Relaxed structures: LaCrF6

In LaCrF6, one F atom in 24 was replaced by O, S or Cl. All runs used one cell of 32 atoms, in which the atoms and the lattice relaxed.

LaCrF6 (Fm-3m), spin-polarized, relaxed in PBEsol:
{"group": "Fm-3m", "cell": {"a": 8.422}, "sites": [["Cr", "4b", 0, 0, 0.5], ["F", "24e", 0, 0, 0.2743], ["La", "4a", 0, 0, 0]]}

O substituting for F in LaCrF6 (Fm-3m), 1 in 24, spin-polarized, relaxed in PBEsol:
{"group": "P4mm", "cell": {"a": 8.419, "c": 8.384}, "sites": [["Cr", "1a", 0, 0, 0.4995], ["Cr", "1b", 0.5, 0.5, 0.5183], ["Cr", "2c", 0, 0.5, 0.9994], ["F", "1a", 0, 0, 0.2737], ["F", "1a", 0, 0, 0.7253], ["F", "1b", 0.5, 0.5, 0.2795], ["F", "2c", 0, 0.5, 0.2257], ["F", "2c", 0, 0.5, 0.7731], ["F", "4e", 0, 0.2259, 0.4995], ["F", "4e", 0, 0.2743, 0.9995], ["F", "4f", 0.225, 0.5, 0.9996], ["F", "4f", 0.2761, 0.5, 0.4989], ["La", "1a", 0, 0, 0.9995], ["La", "1b", 0.5, 0.5, 0.0022], ["La", "2c", 0, 0.5, 0.4994], ["O", "1b", 0.5, 0.5, 0.7168]]}

O substituting for F in LaCrF6 (Fm-3m), 1 in 24, spin-polarized, relaxed in r2SCAN:
{"group": "P4mm", "cell": {"a": 8.468, "c": 8.435}, "sites": [["Cr", "1a", 0, 0, 0.4995], ["Cr", "1b", 0.5, 0.5, 0.5175], ["Cr", "2c", 0, 0.5, 0.9995], ["F", "1a", 0, 0, 0.2744], ["F", "1a", 0, 0, 0.7247], ["F", "1b", 0.5, 0.5, 0.2809], ["F", "2c", 0, 0.5, 0.2252], ["F", "2c", 0, 0.5, 0.7737], ["F", "4e", 0, 0.2253, 0.4996], ["F", "4e", 0, 0.2749, 0.9995], ["F", "4f", 0.2246, 0.5, 0.9998], ["F", "4f", 0.2768, 0.5, 0.4984], ["La", "1a", 0, 0, 0.9995], ["La", "1b", 0.5, 0.5, 0.0029], ["La", "2c", 0, 0.5, 0.4994], ["O", "1b", 0.5, 0.5, 0.7158]]}

S substituting for F in LaCrF6 (Fm-3m), 1 in 24, spin-polarized, relaxed in PBEsol:
32
Lattice="-0.1263 0.174 -8.155 -0.1263 -8.155 0.174 -7.9978 -0.1308 -0.1308" pbc="T T T"
F -7.744 -2.124 -8.081
La -0.294 -7.893 -7.887
F -0.748 -5.639 -7.889
Cr -0.244 -3.815 -7.908
F -6.035 -7.634 -7.628
F -2.074 -3.364 -7.624
F -3.654 -0.013 -6.416
F -7.903 -3.97 -6.184
F -4.622 -4.066 -6.02
F -0.748 -7.895 -5.633
F -2.445 -4.965 -4.959
F -6.315 -0.259 -4.604
F -3.121 -2.525 -4.357
Cr -4.095 -4.221 -4.215
La -4.052 -0.223 -4.172
F -4.622 -6.026 -4.061
F -7.903 -6.19 -3.964
La -0.723 -3.897 -3.891
F -0.477 -1.608 -3.919
Cr -0.244 -7.914 -3.809
F -2.074 -7.63 -3.358
S -5.777 -3.296 -3.29
F -3.121 -4.363 -2.519
F -7.744 -8.087 -2.118
F -4.461 -0.058 -1.931
F -0.477 -3.925 -1.602
F -2.204 -0.543 -0.537
F -6.315 -4.61 -0.253
La -4.052 -4.178 -0.218
F -4.461 -1.937 -0.053
Cr -3.997 -0.103 -0.097
F -3.654 -6.422 -0.007

Cl substituting for F in LaCrF6 (Fm-3m), 1 in 24, spin-polarized, relaxed in PBEsol:
32
Lattice="-0.0462 -0.1597 -8.2485 0.0462 -8.2485 -0.1597 -8.2184 0.0478 -0.0478" pbc="T T T"
F -7.905 -6.1 -8.367
Cr -0.062 -4.293 -8.256
F -0.442 -2.44 -8.208
La -0.067 -0.172 -8.24
F -6.003 -0.445 -7.968
F -1.913 -4.647 -7.946
F -3.762 -8.305 -6.61
F -7.933 -4.243 -6.436
F -4.534 -4.228 -6.125
F -0.442 -0.205 -5.973
F -2.31 -3.491 -4.922
F -6.39 -8.047 -4.705
F -3.337 -5.925 -4.408
La -4.101 -8.201 -4.346
F -0.381 -6.541 -4.26
Cr -3.991 -4.115 -4.297
La -0.29 -4.248 -4.165
F -4.534 -2.287 -4.185
F -7.933 -1.976 -4.17
Cr -0.062 -0.157 -4.12
F -1.913 -0.466 -3.766
Cl -5.891 -5.027 -3.386
F -3.337 -4.005 -2.488
F -7.905 -0.045 -2.313
F -4.432 -8.216 -2.082
F -0.381 -4.153 -1.872
F -2.232 -7.849 -0.563
F -6.39 -3.707 -0.366
Cr -4.072 -8.19 -0.222
F -4.432 -6.33 -0.196
La -4.101 -4.067 -0.212
F -3.762 -1.802 -0.107
